Relaxed structures: Fe3Si

In Fe3Si, every Fe atom was replaced by Mn or Ru. Each began in the structure of Fe3Si, and the atoms and the lattice relaxed within its symmetry.

Ru3Si (Fm-3m), held on the lattice of Fe3Si, relaxed in PBEsol (VASP):
{"group": "Fm-3m", "cell": {"a": 5.532}, "sites": [["Ru", "4b", 0, 0, 0.5], ["Ru", "8c", 0.25, 0.25, 0.25], ["Si", "4a", 0, 0, 0]]}
